Relaxed structures: Ti4Ni3

In Ti4Ni3, one Ti atom in 16 (site 1 of 3) was replaced by Mn, Hf or W. All runs used one cell of 28 atoms, in which the atoms and the lattice relaxed.

Ti4Ni3 (R-3), relaxed in r2SCAN:
{"group": "R-3", "cell": {"a": 11.424, "c": 5.113}, "sites": [["Ni", "18f", 0.0494, 0.7982, 0.7166], ["Ti", "3a", 0, 0, 0], ["Ti", "3b", 0, 0, 0.5], ["Ti", "18f", 0.0472, 0.8102, 0.2035]]}

Ti4Ni3 (R-3), relaxed in PBEsol:
{"group": "R-3", "cell": {"a": 11.282, "c": 5.138}, "sites": [["Ni", "18f", 0.0511, 0.8017, 0.7087], ["Ti", "3a", 0, 0, 0], ["Ti", "3b", 0, 0, 0.5], ["Ti", "18f", 0.0493, 0.8102, 0.1932]]}

Ti4Ni3 (R-3), relaxed in r2SCAN+rVV10:
{"group": "R-3", "cell": {"a": 11.403, "c": 5.086}, "sites": [["Ni", "18f", 0.0493, 0.7978, 0.7172], ["Ti", "3a", 0, 0, 0], ["Ti", "3b", 0, 0, 0.5], ["Ti", "18f", 0.047, 0.8104, 0.2059]]}

Ti4Ni3 (R-3), relaxed in HSE06:
{"group": "R-3", "cell": {"a": 11.546, "c": 4.987}, "sites": [["Ni", "18f", 0.0459, 0.7936, 0.7266], ["Ti", "3a", 0, 0, 0], ["Ti", "3b", 0, 0, 0.5], ["Ti", "18f", 0.043, 0.8104, 0.2192]]}

Ti4Ni3 (R-3), relaxed in HSE12:
{"group": "R-3", "cell": {"a": 11.54, "c": 4.971}, "sites": [["Ni", "18f", 0.0454, 0.7928, 0.7285], ["Ti", "3a", 0, 0, 0], ["Ti", "3b", 0, 0, 0.5], ["Ti", "18f", 0.0426, 0.8105, 0.2205]]}

Mn substituting for Ti (site 1 of 3) in Ti4Ni3 (R-3), 1 in 16, relaxed in r2SCAN:
{"group": "R-3", "cell": {"a": 11.194, "c": 10.473}, "sites": [["Mn", "3a", 0, 0, 0], ["Ni", "18f", 0.0306, 0.7963, 0.1431], ["Ni", "18f", 0.0773, 0.8337, 0.6644], ["Ti", "3b", 0, 0, 0.5], ["Ti", "6c", 0, 0, 0.2368], ["Ti", "18f", 0.0332, 0.7994, 0.9115], ["Ti", "18f", 0.0676, 0.8218, 0.4116]]}

Mn substituting for Ti (site 1 of 3) in Ti4Ni3 (R-3), 1 in 16, relaxed in PBEsol:
{"group": "R-3", "cell": {"a": 11.172, "c": 10.303}, "sites": [["Mn", "3a", 0, 0, 0], ["Ni", "18f", 0.032, 0.7953, 0.1476], ["Ni", "18f", 0.0747, 0.8285, 0.6627], ["Ti", "3b", 0, 0, 0.5], ["Ti", "6c", 0, 0, 0.2406], ["Ti", "18f", 0.0348, 0.8035, 0.9108], ["Ti", "18f", 0.0633, 0.818, 0.4108]]}

Mn substituting for Ti (site 1 of 3) in Ti4Ni3 (R-3), 1 in 16, relaxed in r2SCAN+rVV10:
{"group": "R-3", "cell": {"a": 11.164, "c": 10.435}, "sites": [["Mn", "3a", 0, 0, 0], ["Ni", "18f", 0.0306, 0.7962, 0.1434], ["Ni", "18f", 0.0772, 0.8336, 0.6646], ["Ti", "3b", 0, 0, 0.5], ["Ti", "6c", 0, 0, 0.2369], ["Ti", "18f", 0.0331, 0.7993, 0.9114], ["Ti", "18f", 0.0678, 0.8219, 0.4114]]}

Mn substituting for Ti (site 1 of 3) in Ti4Ni3 (R-3), 1 in 16, relaxed in HSE06:
{"group": "R-3", "cell": {"a": 11.042, "c": 10.75}, "sites": [["Mn", "3a", 0, 0, 0], ["Ni", "18f", 0.0283, 0.7946, 0.1343], ["Ni", "18f", 0.0806, 0.8419, 0.6683], ["Ti", "3b", 0, 0, 0.5], ["Ti", "6c", 0, 0, 0.2324], ["Ti", "18f", 0.0292, 0.7942, 0.9127], ["Ti", "18f", 0.0773, 0.832, 0.4111]]}

Mn substituting for Ti (site 1 of 3) in Ti4Ni3 (R-3), 1 in 16, relaxed in HSE12:
{"group": "R-3", "cell": {"a": 10.989, "c": 10.815}, "sites": [["Mn", "3a", 0, 0, 0], ["Ni", "18f", 0.0279, 0.7938, 0.1328], ["Ni", "18f", 0.0805, 0.8425, 0.6691], ["Ti", "3b", 0, 0, 0.5], ["Ti", "6c", 0, 0, 0.2326], ["Ti", "18f", 0.0286, 0.7939, 0.913], ["Ti", "18f", 0.0778, 0.8325, 0.4114]]}

Hf substituting for Ti (site 1 of 3) in Ti4Ni3 (R-3), 1 in 16, relaxed in r2SCAN:
{"group": "R-3", "cell": {"a": 11.424, "c": 10.372}, "sites": [["Hf", "3a", 0, 0, 0], ["Ni", "18f", 0.0492, 0.8003, 0.6422], ["Ni", "18f", 0.052, 0.7993, 0.1431], ["Ti", "3b", 0, 0, 0.5], ["Ti", "6c", 0, 0, 0.2541], ["Ti", "18f", 0.049, 0.8103, 0.4018], ["Ti", "18f", 0.0492, 0.8058, 0.9002]]}

Hf substituting for Ti (site 1 of 3) in Ti4Ni3 (R-3), 1 in 16, relaxed in PBEsol:
{"group": "R-3", "cell": {"a": 11.324, "c": 10.333}, "sites": [["Hf", "3a", 0, 0, 0], ["Ni", "18f", 0.0495, 0.8013, 0.6446], ["Ni", "18f", 0.0536, 0.8016, 0.1463], ["Ti", "3b", 0, 0, 0.5], ["Ti", "6c", 0, 0, 0.2546], ["Ti", "18f", 0.0494, 0.8103, 0.4037], ["Ti", "18f", 0.0506, 0.8068, 0.9022]]}

Hf substituting for Ti (site 1 of 3) in Ti4Ni3 (R-3), 1 in 16, relaxed in r2SCAN+rVV10:
{"group": "R-3", "cell": {"a": 11.397, "c": 10.317}, "sites": [["Hf", "3a", 0, 0, 0], ["Ni", "18f", 0.0493, 0.8, 0.6423], ["Ni", "18f", 0.052, 0.7991, 0.1432], ["Ti", "3b", 0, 0, 0.5], ["Ti", "6c", 0, 0, 0.2542], ["Ti", "18f", 0.0488, 0.8105, 0.4011], ["Ti", "18f", 0.049, 0.8062, 0.8994]]}

Hf substituting for Ti (site 1 of 3) in Ti4Ni3 (R-3), 1 in 16, relaxed in HSE06:
{"group": "R-3", "cell": {"a": 11.574, "c": 10.066}, "sites": [["Hf", "3a", 0, 0, 0], ["Ni", "18f", 0.0455, 0.7937, 0.6356], ["Ni", "18f", 0.047, 0.7922, 0.1363], ["Ti", "3b", 0, 0, 0.5], ["Ti", "6c", 0, 0, 0.256], ["Ti", "18f", 0.0433, 0.8067, 0.8881], ["Ti", "18f", 0.0436, 0.8107, 0.3908]]}

Hf substituting for Ti (site 1 of 3) in Ti4Ni3 (R-3), 1 in 16, relaxed in HSE12:
{"group": "R-3", "cell": {"a": 11.575, "c": 10.021}, "sites": [["Hf", "3a", 0, 0, 0], ["Ni", "18f", 0.0454, 0.7935, 0.6351], ["Ni", "18f", 0.0461, 0.7913, 0.1354], ["Ti", "3b", 0, 0, 0.5], ["Ti", "6c", 0, 0, 0.2558], ["Ti", "18f", 0.0426, 0.8065, 0.8872], ["Ti", "18f", 0.0433, 0.811, 0.3901]]}

W substituting for Ti (site 1 of 3) in Ti4Ni3 (R-3), 1 in 16, relaxed in r2SCAN:
{"group": "R-3", "cell": {"a": 11.333, "c": 10.394}, "sites": [["Ni", "18f", 0.0461, 0.7987, 0.148], ["Ni", "18f", 0.0572, 0.8079, 0.6466], ["Ti", "3b", 0, 0, 0.5], ["Ti", "6c", 0, 0, 0.252], ["Ti", "18f", 0.0467, 0.8101, 0.9063], ["Ti", "18f", 0.0513, 0.8091, 0.4058], ["W", "3a", 0, 0, 0]]}

W substituting for Ti (site 1 of 3) in Ti4Ni3 (R-3), 1 in 16, relaxed in PBEsol:
{"group": "R-3", "cell": {"a": 11.248, "c": 10.339}, "sites": [["Ni", "18f", 0.0473, 0.7999, 0.1493], ["Ni", "18f", 0.0565, 0.808, 0.6492], ["Ti", "3b", 0, 0, 0.5], ["Ti", "6c", 0, 0, 0.2515], ["Ti", "18f", 0.047, 0.8102, 0.9067], ["Ti", "18f", 0.0519, 0.8102, 0.4067], ["W", "3a", 0, 0, 0]]}

W substituting for Ti (site 1 of 3) in Ti4Ni3 (R-3), 1 in 16, relaxed in r2SCAN+rVV10:
{"group": "R-3", "cell": {"a": 11.305, "c": 10.352}, "sites": [["Ni", "18f", 0.0469, 0.7989, 0.148], ["Ni", "18f", 0.0559, 0.8065, 0.6463], ["Ti", "3b", 0, 0, 0.5], ["Ti", "6c", 0, 0, 0.2524], ["Ti", "18f", 0.0471, 0.8106, 0.9057], ["Ti", "18f", 0.0508, 0.809, 0.4052], ["W", "3a", 0, 0, 0]]}

W substituting for Ti (site 1 of 3) in Ti4Ni3 (R-3), 1 in 16, relaxed in HSE06:
{"group": "R-3", "cell": {"a": 11.33, "c": 10.407}, "sites": [["Ni", "18f", 0.0468, 0.7991, 0.1445], ["Ni", "18f", 0.0513, 0.8008, 0.6395], ["Ti", "3b", 0, 0, 0.5], ["Ti", "6c", 0, 0, 0.2542], ["Ti", "18f", 0.0478, 0.8073, 0.4039], ["Ti", "18f", 0.0483, 0.8115, 0.9056], ["W", "3a", 0, 0, 0]]}

W substituting for Ti (site 1 of 3) in Ti4Ni3 (R-3), 1 in 16, relaxed in HSE12:
{"group": "R-3", "cell": {"a": 11.071, "c": 10.943}, "sites": [["Ni", "18f", 0.0416, 0.7979, 0.631], ["Ni", "18f", 0.0595, 0.8166, 0.1506], ["Ti", "3b", 0, 0, 0.5], ["Ti", "6c", 0, 0, 0.2555], ["Ti", "18f", 0.0449, 0.7997, 0.4108], ["Ti", "18f", 0.0612, 0.8172, 0.9145], ["W", "3a", 0, 0, 0]]}
